Relaxed structures from a DFT study of As on N's site in Si3N4 (P31c)

They can include metastable forms and reference structures, such as a clean host or a free molecule. Learned potentials proposed many of the starting structures, and made any amorphous part.

A periodic cell (AsN95Si72, charge +4), relaxed in r2SCAN:
168
Lattice="0 13.4278 0 11.6288 6.7139 0 -3.8763 6.7139 -11.2395" pbc="T T T"
Si -1.41 16.854 -11.237
Si -0.255 19.625 -11.23
N -2.939 8.944 -11.103
N 1.253 11.327 -11.018
N -2.447 13.394 -11.024
N 5.281 13.417 -11.017
N 1.187 15.577 -11.047
N -2.665 18.017 -11.009
N 1.421 20.087 -11.029
N 5.094 22.283 -11.017
As 3.989 16.479 -10.832
N 2.35 17.751 -9.814
N 2.712 9.328 -9.716
N -1.676 11.113 -9.7
N 2.844 13.156 -9.718
N 6.611 16.039 -9.682
N -1.164 16.051 -9.709
N 6.74 19.817 -9.723
N -1.058 19.864 -9.711
N 6.054 24.539 -9.708
Si 1.317 12.31 -9.593
Si 6.112 12.832 -9.598
Si -1.62 12.858 -9.588
N 0.005 13.434 -9.597
N 7.745 13.408 -9.588
Si 0.295 15.129 -9.607
Si -2.567 18.999 -9.588
Si 2.269 19.579 -9.622
N 3.898 20.15 -9.601
Si 4.196 21.892 -9.598
Si 8.074 15.071 -9.502
Si 5.235 19.16 -9.365
N 0.015 8.941 -8.757
N 3.92 15.738 -8.806
N 7.753 22.379 -8.753
Si -0.217 7.257 -8.429
Si 1.578 9.611 -8.432
Si -1.318 9.988 -8.417
Si 3.667 13.948 -8.435
Si -2.303 16.317 -8.422
Si 5.541 16.349 -8.362
Si 2.485 16.707 -8.364
Si 7.558 20.707 -8.411
Si 6.405 23.418 -8.43
N -2.595 8.818 -8.203
N 1.212 11.295 -8.214
N -2.447 13.445 -8.21
N 5.311 13.48 -8.219
N 1.245 15.551 -8.226
N -2.661 18.002 -8.201
N 5.115 18.016 -8.154
N 1.431 20.107 -8.232
N 5.128 22.25 -8.212
N -1.011 7.013 -6.898
N 2.188 9.017 -6.91
N -1.155 10.808 -6.898
N 6.588 10.815 -6.903
N 2.874 13.789 -6.907
N -1.684 15.738 -6.9
N 6.072 15.739 -6.866
N 2.715 17.522 -6.883
N 6.716 20.433 -6.912
Si 2.244 7.288 -6.79
Si 0.317 11.726 -6.784
Si 8.064 11.721 -6.783
N 0.007 13.429 -6.791
N 7.763 13.428 -6.78
Si -1.623 14.006 -6.782
Si 6.134 13.995 -6.771
Si 9.093 14.537 -6.762
Si 1.311 14.552 -6.783
N 3.88 20.139 -6.793
Si 5.197 21.274 -6.776
Si 4.176 18.448 -6.718
N 3.865 11.2 -5.945
N -0.005 17.901 -5.936
N 7.753 17.9 -5.934
Si -0.211 6.16 -5.621
Si 2.519 10.153 -5.628
Si 5.435 10.547 -5.637
Si 3.651 12.885 -5.617
Si -1.355 16.866 -5.627
Si 6.416 16.872 -5.582
Si 9.329 17.248 -5.622
Si 1.552 17.254 -5.595
Si 7.534 19.587 -5.624
N 1.431 6.68 -5.41
N 5.084 8.858 -5.401
N 1.249 11.317 -5.406
N 8.989 11.302 -5.392
N 5.297 13.407 -5.4
N 1.207 15.566 -5.407
N 8.958 15.561 -5.398
N 5.123 18.016 -5.376
N 9.172 20.122 -5.407
N -1.159 2.621 -4.089
N -1.022 6.41 -4.093
N 2.709 9.332 -4.097
N 6.063 11.115 -4.095
N 2.842 13.131 -4.087
N 6.596 16.039 -4.072
N 2.188 17.831 -4.084
N 9.943 17.824 -4.098
N 6.719 19.849 -4.099
Si 2.245 6.137 -3.975
N 3.874 6.714 -3.977
Si 4.171 8.414 -3.992
Si 1.314 12.302 -3.98
Si 9.084 12.321 -4.001
Si 6.116 12.852 -3.981
N -0.004 13.425 -3.975
N 7.752 13.42 -3.951
Si 0.308 15.12 -3.995
Si 8.068 15.128 -3.971
Si 5.195 19.029 -3.965
Si 10 19.551 -3.996
N 7.766 8.95 -3.074
N -0.005 8.955 -3.12
N 3.877 15.671 -3.129
Si 6.383 9.947 -2.88
Si 7.526 7.244 -2.817
Si -0.219 7.273 -2.824
Si 1.568 9.606 -2.821
Si 9.343 9.598 -2.823
Si 3.652 13.991 -2.82
Si 5.446 16.327 -2.811
Si 2.529 16.7 -2.823
Si 10.275 16.707 -2.82
N 1.415 6.73 -2.591
N 5.109 8.826 -2.601
N 1.216 11.293 -2.589
N 8.994 11.297 -2.578
N 5.29 13.44 -2.583
N 8.994 15.549 -2.591
N 1.228 15.557 -2.603
N 5.097 18.012 -2.587
N 9.159 20.133 -2.607
N 2.737 4.087 -1.282
N 6.715 7.02 -1.281
N 2.18 9.025 -1.282
N 9.959 8.982 -1.28
N 6.553 10.83 -1.305
Si 7.993 11.805 -1.314
N 10.585 13.733 -1.286
N 2.841 13.791 -1.257
N 6.046 15.747 -1.271
N 10.458 17.529 -1.286
Si 4.211 5.018 -1.17
N 3.868 6.71 -1.167
Si 9.983 7.204 -1.195
Si 2.244 7.295 -1.179
Si 5.176 7.82 -1.191
Si 0.309 11.705 -1.174
N -0.005 13.41 -1.167
Si 6.09 14.033 -1.169
Si 1.288 14.535 -1.224
Si 9.082 14.584 -1.169
N 7.747 13.455 -1.139
N -0.002 4.527 -0.351
N 3.807 11.219 -0.308
N 7.751 17.899 -0.315
Si 10.881 9.766 -0.083
Si 5.323 10.549 -0.062
Si 1.623 3.931 -0.008
Si 7.516 6.147 -0.011
Si 11.414 12.919 -0.027
Si 6.396 16.875 -0.002
Si 9.326 17.256 -0.007

A periodic cell (AsN95Si72, charge -2), relaxed in r2SCAN:
168
Lattice="0 13.4278 0 11.6288 6.7139 0 -3.8763 6.7139 -11.2395" pbc="T T T"
Si -2.275 10.527 -11.228
Si 3.672 12.905 -11.213
Si -1.369 16.854 -11.222
Si 1.507 17.219 -11.236
Si -0.224 19.601 -11.236
Si 7.504 19.57 -11.237
Si 2.527 23.631 -11.225
Si 5.459 23.983 -11.233
As 4.598 17.669 -11.053
N -2.656 8.839 -11.019
N 1.253 11.352 -10.997
N -2.466 13.398 -11.012
N 5.321 13.426 -11.021
N 1.153 15.533 -11.013
N -2.655 17.994 -11.004
N 1.402 20.151 -10.991
N 5.104 22.305 -11.01
N 2.728 9.374 -9.703
N -1.668 11.109 -9.7
N 2.865 13.145 -9.677
N -1.171 16.029 -9.695
N 6.658 16 -9.676
N 2.065 17.825 -9.664
N -1.041 19.851 -9.706
N 6.74 19.858 -9.687
N 6.074 24.561 -9.705
Si 1.331 12.327 -9.572
Si -1.631 12.843 -9.594
Si 6.132 12.872 -9.579
N -0.005 13.422 -9.566
N 7.772 13.414 -9.6
Si 0.301 15.118 -9.573
Si 8.11 15.102 -9.571
Si -2.556 19.007 -9.6
Si 2.234 19.562 -9.588
Si 4.187 21.865 -9.598
Si 5.199 19.067 -9.485
N 3.852 20.188 -9.51
N 0.02 8.961 -8.743
N 3.892 15.68 -8.668
N 7.759 22.385 -8.741
Si -0.219 7.272 -8.432
Si 1.587 9.615 -8.425
Si -1.328 9.99 -8.421
Si 3.68 13.99 -8.383
Si -2.304 16.319 -8.425
Si 5.488 16.331 -8.415
Si 2.517 16.701 -8.413
Si 7.551 20.704 -8.42
Si 6.408 23.423 -8.438
N -2.585 8.82 -8.203
N 1.222 11.301 -8.196
N -2.444 13.444 -8.203
N 5.319 13.461 -8.188
N 1.253 15.522 -8.196
N -2.661 17.999 -8.222
N 1.416 20.167 -8.199
N 5.133 22.263 -8.219
N 5.171 18.027 -8.094
N -1.011 7.024 -6.899
N 2.191 9.024 -6.899
N -1.15 10.829 -6.903
N 6.595 10.809 -6.915
N 2.873 13.726 -6.86
N -1.675 15.733 -6.909
N 6.089 15.736 -6.869
N 2.726 17.523 -6.879
N 6.742 20.464 -6.889
Si 2.264 7.289 -6.794
Si 0.326 11.731 -6.773
Si 8.064 11.739 -6.806
N 0.015 13.429 -6.767
N 7.771 13.435 -6.821
Si -1.615 14.005 -6.784
Si 1.349 14.537 -6.766
Si 9.082 14.55 -6.774
N 3.889 20.129 -6.774
Si 5.195 21.257 -6.805
Si 6.125 13.986 -6.704
Si 4.204 18.428 -6.738
N 3.847 11.189 -5.979
N 0.022 17.898 -5.957
N 7.757 17.92 -5.926
Si 5.412 10.538 -5.664
Si -0.184 6.163 -5.645
Si 2.522 10.158 -5.624
Si 3.741 12.881 -5.58
Si -1.334 16.867 -5.645
Si 6.412 16.867 -5.603
Si 1.581 17.242 -5.613
Si 9.333 17.271 -5.628
Si 7.536 19.602 -5.608
N 9.039 11.326 -5.467
N 1.448 6.688 -5.412
N 5.044 8.835 -5.443
N 1.23 11.296 -5.383
N 1.222 15.558 -5.391
N 8.987 15.598 -5.415
N 5.123 18.013 -5.351
N 9.186 20.123 -5.4
N 5.365 13.345 -5.333
N -0.955 6.421 -4.121
N 2.714 9.324 -4.094
N 5.974 10.995 -4.137
Si 9.148 12.324 -4.051
N 2.856 13.111 -4.079
N 7.873 13.47 -4.096
N -1.159 16.025 -4.131
N 6.622 16.074 -4.064
N 2.162 17.823 -4.073
N 9.964 17.831 -4.099
N 6.728 19.847 -4.077
Si 2.238 6.123 -3.977
N 3.861 6.684 -3.99
Si 4.169 8.379 -4.019
Si 1.331 12.302 -3.971
N 0.008 13.424 -3.964
Si 0.312 15.128 -3.976
Si 8.094 15.139 -3.99
Si 5.199 19.022 -3.956
Si 10.006 19.558 -3.976
Si 6.365 12.632 -3.612
N 3.87 15.692 -3.152
N 7.768 8.947 -3.073
N 0.012 8.953 -3.113
Si 6.315 9.904 -2.854
Si -0.218 7.263 -2.806
Si 7.54 7.264 -2.787
Si 1.584 9.595 -2.807
Si 9.357 9.632 -2.819
Si 3.671 13.997 -2.829
Si 5.445 16.331 -2.816
Si 2.522 16.697 -2.807
Si 10.292 16.708 -2.815
N 9.078 11.309 -2.692
N 1.426 6.732 -2.588
N 5.107 8.691 -2.64
N 1.227 11.28 -2.586
N 5.285 13.541 -2.553
N 1.25 15.537 -2.592
N 9.018 15.572 -2.595
N 5.092 18.022 -2.573
N 9.167 20.11 -2.586
Si 7.631 11.914 -1.783
N 10.113 8.95 -1.383
N 6.329 10.721 -1.367
N 2.739 4.073 -1.267
N 6.726 7.016 -1.253
N 2.187 9.017 -1.268
N 2.858 13.745 -1.282
N 10.594 13.738 -1.276
N 10.475 17.528 -1.28
Si 4.196 5.006 -1.153
Si 2.237 7.281 -1.157
Si 10.033 7.254 -1.196
Si 5.18 7.81 -1.162
Si 0.33 11.705 -1.163
N 0.03 13.393 -1.161
N 7.691 13.587 -1.155
Si 1.324 14.54 -1.173
Si 9.058 14.573 -1.165
N 5.993 15.827 -1.243
N 3.859 6.693 -1.147
Si 6.076 14.11 -1.128
N 0.043 4.465 -0.309
N 3.823 11.195 -0.271
N 7.765 17.933 -0.294
Si 10.399 10.032 -0.043

A periodic cell (AsN95Si72, charge -4), relaxed in r2SCAN:
168
Lattice="0 13.4278 0 11.6288 6.7139 0 -3.8763 6.7139 -11.2395" pbc="T T T"
Si -2.321 10.513 -11.237
Si -1.288 16.845 -11.226
Si 1.744 17.197 -11.227
Si 7.483 19.539 -11.23
Si 2.528 23.591 -11.238
Si 5.443 23.968 -11.237
N 5.351 13.349 -11.058
N 1.059 15.532 -11.053
As 4.02 16.299 -11.051
Si 6.278 16.92 -11.121
N -2.601 8.81 -10.998
N 1.247 11.325 -11.024
N -2.466 13.384 -11.028
N -2.605 17.985 -11.013
N 1.41 20.153 -11.025
N 5.081 22.289 -11.023
Si 5.109 18.745 -10.013
N 2.726 9.358 -9.704
N -1.687 11.099 -9.7
N 2.852 13.134 -9.701
N -1.193 16.021 -9.679
N -1.021 19.825 -9.705
N 6.691 19.843 -9.741
N 6.069 24.537 -9.706
Si 1.315 12.312 -9.601
Si -1.654 12.835 -9.604
Si 6.14 12.847 -9.606
N -0.018 13.409 -9.577
N 7.784 13.386 -9.587
Si 0.281 15.118 -9.59
Si 8.107 15.091 -9.587
N 6.674 15.966 -9.633
N 1.967 17.866 -9.568
Si -2.534 18.985 -9.598
Si 2.235 19.573 -9.596
N 3.838 20.137 -9.572
Si 4.18 21.786 -9.61
N 0.005 8.958 -8.735
N 7.74 22.366 -8.725
N 3.82 15.654 -8.475
Si 5.434 16.348 -8.481
Si 7.484 20.654 -8.478
Si -0.227 7.266 -8.431
Si 1.582 9.601 -8.435
Si -1.347 9.982 -8.428
Si 3.638 13.966 -8.386
Si -2.326 16.302 -8.413
Si 2.466 16.737 -8.362
Si 6.393 23.4 -8.442
N 5.044 18.015 -8.283
N -2.587 8.798 -8.198
N 1.207 11.293 -8.211
N -2.472 13.443 -8.214
N 5.292 13.438 -8.218
N 1.21 15.523 -8.191
N -2.662 17.993 -8.196
N 1.408 20.202 -8.2
N 5.108 22.263 -8.221
N -1.031 7.013 -6.889
N 2.18 9.037 -6.888
N -1.16 10.804 -6.89
N 6.588 10.811 -6.919
N 2.796 13.664 -6.879
N -1.71 15.738 -6.874
N 6.079 15.755 -6.903
Si 4.199 18.452 -6.857
N 6.718 20.446 -6.904
Si 2.242 7.296 -6.793
Si 0.311 11.725 -6.787
Si 8.061 11.729 -6.782
N -0.023 13.42 -6.77
N 7.745 13.431 -6.791
Si -1.654 14.002 -6.793
Si 6.115 14.031 -6.8
Si 1.296 14.54 -6.772
Si 9.07 14.544 -6.774
N 2.683 17.572 -6.845
N 3.866 20.151 -6.774
Si 5.184 21.255 -6.817
N 3.87 11.185 -5.938
N -0.019 17.901 -5.91
N 7.754 17.912 -5.921
Si -0.229 6.163 -5.61
Si 2.522 10.156 -5.616
Si 5.447 10.533 -5.647
Si 3.65 12.868 -5.611
Si -1.376 16.869 -5.592
Si 6.392 16.873 -5.638
Si 1.556 17.259 -5.592
Si 9.321 17.254 -5.614
Si 7.518 19.602 -5.624
N 1.415 6.699 -5.399
N 5.081 8.848 -5.426
N 1.237 11.311 -5.395
N 8.984 11.325 -5.391
N 5.286 13.415 -5.418
N 1.193 15.562 -5.388
N 8.962 15.568 -5.396
N 5.126 18.05 -5.431
N 9.165 20.121 -5.4
N -1.178 2.632 -4.069
N -1.038 6.424 -4.091
N 2.724 9.334 -4.089
N 6.066 11.122 -4.15
N 2.84 13.118 -4.084
N 6.593 16.065 -4.091
N 2.164 17.836 -4.06
N 9.948 17.834 -4.087
N 6.722 19.868 -4.091
Si 2.242 6.143 -3.978
N 3.873 6.72 -3.983
Si 4.207 8.42 -3.987
Si 1.308 12.306 -3.968
Si 6.118 12.853 -3.98
N -0.011 13.43 -3.966
N 7.746 13.437 -4.01
Si 0.288 15.142 -3.951
Si 8.06 15.132 -3.967
Si 5.194 19.03 -3.997
Si 9.982 19.571 -3.969
Si 9.056 12.302 -3.931
N 0.01 8.954 -3.144
N 3.865 15.682 -3.148
N 7.758 9.007 -3.027
Si -0.231 7.267 -2.805
Si 7.524 7.307 -2.791
Si 1.581 9.591 -2.804
Si 6.38 10.08 -2.784
Si 3.645 13.995 -2.812
Si 5.441 16.318 -2.814
Si 2.521 16.701 -2.797
Si 10.289 16.7 -2.811
Si 9.363 9.659 -2.696
N 1.418 6.745 -2.601
N 5.139 8.824 -2.611
N 1.215 11.278 -2.594
N 5.288 13.526 -2.641
N 1.275 15.515 -2.595
N 9.009 15.561 -2.601
N 5.075 18.01 -2.615
N 9.163 20.163 -2.588
N 8.984 11.34 -2.536
N 6.336 11.158 -1.477
N 2.736 4.067 -1.264
N 6.674 6.956 -1.304
N 2.182 9.014 -1.274
N 10.219 8.992 -1.343
N 7.731 13.508 -1.261
N 2.861 13.713 -1.281
N 10.613 13.757 -1.283
N 6.025 15.769 -1.273
N 10.483 17.506 -1.274
Si 4.191 5.006 -1.177
N 3.856 6.695 -1.188
Si 2.229 7.278 -1.159
Si 10.055 7.31 -1.184
Si 5.167 7.829 -1.179
N 0.038 13.38 -1.159
Si 6.128 14.009 -1.184
Si 1.328 14.532 -1.156
Si 9.056 14.545 -1.168
Si 0.338 11.693 -1.149
Si 8.048 11.697 -0.949
N 0.019 4.444 -0.323
N 3.914 11.156 -0.272
N 7.752 17.921 -0.305
Si 7.548 6.199 -0.006
Si 3.686 12.831 -0.005

A periodic cell (AsN95Si72, charge -3, atomic moments summing to 0.5 μB), relaxed in r2SCAN:
168
Lattice="0 13.4278 0 11.6288 6.7139 0 -3.8763 6.7139 -11.2395" pbc="T T T"
Si -2.314 10.522 -11.236
Si -1.334 16.849 -11.228
Si 7.466 19.547 -11.225
Si 2.53 23.583 -11.234
Si 5.443 23.96 -11.238
N 1.089 15.558 -11.057
Si 6.322 16.915 -11.141
N -2.609 8.821 -11.002
N 1.251 11.323 -11.019
N -2.473 13.384 -11.03
N 5.325 13.399 -11.045
As 4.079 16.528 -10.981
N -2.634 17.992 -11.008
N 1.405 20.138 -11.029
N 5.081 22.278 -11.026
Si 5.179 18.8 -9.934
N 2.729 9.334 -9.706
N -1.687 11.106 -9.7
N 2.852 13.14 -9.7
N -1.187 16.031 -9.687
N -1.03 19.835 -9.707
N 6.712 19.861 -9.71
N 6.061 24.546 -9.712
Si 1.316 12.316 -9.598
Si -1.653 12.843 -9.606
Si 6.131 12.859 -9.606
N -0.014 13.419 -9.587
N 7.774 13.4 -9.589
Si 0.288 15.126 -9.597
Si 8.109 15.102 -9.585
N 6.678 15.992 -9.633
N 1.956 17.85 -9.599
Si -2.547 18.997 -9.597
Si 2.23 19.561 -9.598
N 3.853 20.098 -9.608
Si 4.188 21.772 -9.615
N 0.008 8.961 -8.739
N 7.746 22.381 -8.726
N 3.84 15.665 -8.517
Si 5.456 16.358 -8.45
Si 7.507 20.677 -8.452
Si -0.226 7.271 -8.432
Si 1.585 9.601 -8.435
Si -1.343 9.987 -8.427
Si 3.644 13.974 -8.39
Si -2.319 16.312 -8.415
Si 2.468 16.732 -8.374
Si 6.39 23.407 -8.446
N -2.585 8.803 -8.199
N 1.212 11.294 -8.212
N 5.294 13.444 -8.213
N -2.459 13.454 -8.21
N 1.218 15.524 -8.197
N -2.66 18.002 -8.199
N 5.096 18.031 -8.242
N 1.415 20.199 -8.209
N 5.113 22.252 -8.229
N -1.025 7.017 -6.892
N 2.183 9.037 -6.89
N -1.156 10.808 -6.891
N 6.585 10.815 -6.922
N 2.809 13.682 -6.881
N -1.699 15.743 -6.881
N 6.084 15.754 -6.891
N 2.694 17.57 -6.862
N 6.729 20.459 -6.89
Si 2.247 7.298 -6.794
Si 0.315 11.727 -6.787
Si 8.06 11.731 -6.788
N -0.014 13.423 -6.771
N 7.749 13.433 -6.789
Si -1.643 14.008 -6.789
Si 6.12 14.029 -6.795
Si 1.302 14.542 -6.774
Si 9.074 14.547 -6.775
Si 4.21 18.455 -6.841
N 3.872 20.153 -6.784
Si 5.191 21.259 -6.812
N 3.869 11.189 -5.939
N -0.01 17.905 -5.919
N 7.756 17.917 -5.917
Si -0.222 6.166 -5.616
Si 2.522 10.158 -5.617
Si 5.446 10.537 -5.648
Si 3.651 12.872 -5.612
Si -1.367 16.875 -5.604
Si 6.396 16.879 -5.628
Si 1.564 17.261 -5.601
Si 9.324 17.257 -5.615
Si 7.525 19.606 -5.615
N 1.421 6.698 -5.404
N 5.078 8.852 -5.426
N 1.239 11.314 -5.395
N 8.989 11.326 -5.401
N 5.289 13.416 -5.415
N 1.2 15.566 -5.393
N 8.963 15.571 -5.397
N 5.125 18.048 -5.415
N 9.172 20.127 -5.397
N -1.173 2.634 -4.081
N -1.033 6.424 -4.096
N 2.722 9.335 -4.089
N 6.07 11.122 -4.148
N 2.842 13.121 -4.085
N 6.596 16.066 -4.086
N 2.173 17.835 -4.068
N 9.947 17.835 -4.086
N 6.726 19.868 -4.082
Si 2.246 6.142 -3.981
N 3.875 6.719 -3.984
Si 4.201 8.418 -3.991
Si 1.309 12.309 -3.969
Si 9.061 12.308 -3.954
Si 6.119 12.854 -3.984
N -0.007 13.434 -3.966
N 7.747 13.438 -4.003
Si 0.295 15.144 -3.959
Si 8.062 15.134 -3.971
Si 5.198 19.031 -3.987
Si 9.987 19.572 -3.969
N 0.006 8.957 -3.147
N 3.871 15.683 -3.142
N 7.759 9.004 -3.021
Si -0.225 7.269 -2.812
Si 7.528 7.304 -2.786
Si 1.576 9.595 -2.808
Si 6.372 10.063 -2.797
Si 3.647 13.997 -2.815
Si 5.446 16.322 -2.811
Si 2.524 16.705 -2.8
Si 10.284 16.699 -2.813
Si 9.366 9.649 -2.724
N 1.421 6.744 -2.604
N 5.134 8.819 -2.616
N 1.212 11.283 -2.592
N 8.98 11.335 -2.565
N 5.288 13.507 -2.633
N 1.27 15.526 -2.598
N 9.005 15.554 -2.598
N 5.084 18.014 -2.603
N 9.165 20.161 -2.586
N 6.336 11.101 -1.456
N 2.734 4.077 -1.267
N 6.69 6.986 -1.284
N 2.173 9.015 -1.275
N 10.198 8.996 -1.349
N 2.853 13.729 -1.284
N 10.618 13.762 -1.288
N 6.037 15.759 -1.273
N 10.474 17.509 -1.277
Si 4.193 5.01 -1.17
N 3.86 6.703 -1.18
Si 2.226 7.277 -1.159
Si 10.049 7.313 -1.187
Si 5.171 7.835 -1.18
Si 0.326 11.7 -1.155
N 0.03 13.389 -1.158
N 7.733 13.483 -1.237
Si 6.12 14.005 -1.183
Si 1.319 14.543 -1.162
Si 9.065 14.539 -1.17
Si 8.08 11.722 -1.026
N 0.016 4.452 -0.324
N 3.857 11.179 -0.293
N 7.753 17.916 -0.303
Si 7.542 6.188 -0.001
Si 5.493 10.532 -0.016
Si 3.661 12.859 -0.006

A periodic cell (AsN95Si72, charge -1, atomic moments summing to 0.4 μB), relaxed in r2SCAN:
168
Lattice="0 13.4278 0 11.6288 6.7139 0 -3.8763 6.7139 -11.2395" pbc="T T T"
Si -2.267 10.531 -11.229
Si 3.671 12.901 -11.22
Si -1.368 16.854 -11.231
Si 7.517 19.575 -11.236
Si 2.527 23.622 -11.23
N -2.664 8.844 -11.023
N 1.255 11.347 -11.002
N -2.461 13.401 -11.016
N 5.32 13.424 -11.023
N 1.178 15.555 -11.029
As 4.601 17.595 -10.989
N -2.65 17.996 -11.009
N 1.408 20.142 -11.01
N 5.096 22.297 -11.015
N 2.725 9.366 -9.707
N -1.665 11.112 -9.7
N 2.868 13.146 -9.683
N -1.162 16.03 -9.705
N 6.664 15.999 -9.668
N 2.071 17.832 -9.677
N -1.036 19.853 -9.71
N 6.737 19.852 -9.694
N 6.072 24.554 -9.712
Si 1.334 12.326 -9.578
Si -1.625 12.848 -9.597
Si 6.134 12.863 -9.587
N 0.003 13.428 -9.58
N 7.774 13.41 -9.594
Si 0.315 15.126 -9.588
Si 8.115 15.097 -9.569
Si -2.551 19.005 -9.604
Si 2.231 19.567 -9.593
Si 4.186 21.865 -9.596
Si 5.2 19.069 -9.474
N 3.854 20.181 -9.529
N 0.019 8.96 -8.745
N 3.892 15.685 -8.664
N 7.763 22.381 -8.749
Si -0.219 7.273 -8.432
Si 1.586 9.614 -8.427
Si -1.327 9.992 -8.421
Si 3.68 13.994 -8.394
Si -2.297 16.314 -8.434
Si 5.489 16.331 -8.409
Si 2.516 16.709 -8.416
Si 7.553 20.7 -8.424
Si 6.412 23.417 -8.446
N -2.583 8.819 -8.201
N 1.223 11.301 -8.201
N -2.44 13.445 -8.208
N 5.319 13.454 -8.19
N 1.258 15.526 -8.204
N -2.654 17.997 -8.225
N 1.418 20.17 -8.203
N 5.134 22.261 -8.218
N 5.173 18.028 -8.09
N -1.011 7.022 -6.898
N 2.197 9.028 -6.9
N -1.149 10.823 -6.899
N 6.599 10.809 -6.924
N 2.875 13.73 -6.866
N -1.674 15.735 -6.912
N 6.088 15.732 -6.867
N 2.722 17.531 -6.883
N 6.741 20.461 -6.894
Si 2.26 7.292 -6.793
Si 0.327 11.731 -6.778
Si 8.071 11.73 -6.815
N 0.016 13.429 -6.774
N 7.773 13.429 -6.805
Si -1.614 14.005 -6.787
Si 1.343 14.541 -6.773
Si 9.087 14.549 -6.775
N 3.888 20.133 -6.772
Si 5.198 21.258 -6.801
Si 6.137 13.993 -6.736
Si 4.202 18.431 -6.734
N 3.867 11.191 -5.961
N 0.018 17.901 -5.951
N 7.758 17.915 -5.923
Si 5.434 10.531 -5.665
Si -0.192 6.163 -5.639
Si 2.528 10.158 -5.625
Si 3.71 12.877 -5.591
Si -1.335 16.867 -5.647
Si 6.412 16.869 -5.602
Si 1.579 17.247 -5.615
Si 9.333 17.264 -5.625
Si 7.537 19.601 -5.612
N 9.029 11.32 -5.464
N 1.442 6.692 -5.408
N 5.065 8.84 -5.431
N 1.244 11.306 -5.392
N 1.222 15.561 -5.397
N 8.981 15.584 -5.408
N 5.122 18.011 -5.35
N 9.185 20.123 -5.404
N 5.357 13.361 -5.342
N -0.985 6.417 -4.115
N 2.717 9.326 -4.097
N 6.036 11.042 -4.146
Si 9.118 12.317 -4.055
N 2.859 13.116 -4.08
N 7.825 13.454 -4.051
N -1.157 16.035 -4.126
N 6.617 16.064 -4.066
N 2.171 17.826 -4.078
N 9.963 17.829 -4.098
N 6.728 19.849 -4.082
Si 2.24 6.127 -3.976
N 3.864 6.693 -3.985
Si 4.174 8.387 -4.012
Si 1.329 12.303 -3.973
N 0.008 13.425 -3.967
Si 0.314 15.129 -3.979
Si 8.089 15.14 -3.982
Si 5.2 19.026 -3.958
Si 10.006 19.558 -3.982
Si 6.228 12.753 -3.834
N 0.01 8.947 -3.117
N 7.762 8.951 -3.065
N 3.877 15.688 -3.148
Si 6.33 9.933 -2.863
Si -0.222 7.259 -2.809
Si 7.537 7.26 -2.79
Si 1.583 9.594 -2.812
Si 9.354 9.614 -2.821
Si 3.663 13.999 -2.822
Si 5.448 16.337 -2.814
Si 2.526 16.701 -2.81
Si 10.294 16.705 -2.818
N 9.019 11.299 -2.698
N 1.421 6.729 -2.589
N 5.111 8.735 -2.634
N 1.224 11.28 -2.592
N 5.29 13.51 -2.579
N 1.256 15.538 -2.597
N 9.018 15.562 -2.597
N 5.096 18.024 -2.575
N 9.168 20.117 -2.592
Si 7.735 11.876 -1.639
N 10.118 8.948 -1.386
N 6.323 10.825 -1.412
N 2.741 4.078 -1.271
N 6.724 7.017 -1.259
N 2.188 9.017 -1.276
N 10.59 13.726 -1.276
N 2.857 13.751 -1.282
N 6.009 15.806 -1.254
N 10.476 17.524 -1.284
Si 4.2 5.013 -1.156
N 3.866 6.703 -1.155
Si 10.033 7.248 -1.198
Si 2.24 7.283 -1.163
Si 5.184 7.82 -1.169
Si 0.33 11.702 -1.166
N 0.03 13.392 -1.162
N 7.699 13.561 -1.188
Si 6.078 14.088 -1.151
Si 1.32 14.543 -1.176
Si 9.065 14.572 -1.167
N 0.047 4.47 -0.313
N 3.822 11.201 -0.287
N 7.763 17.927 -0.303
Si 10.434 10.014 -0.043
Si 5.385 10.533 -0.015
Si 3.648 12.889 0
Si 9.333 17.265 -0.002
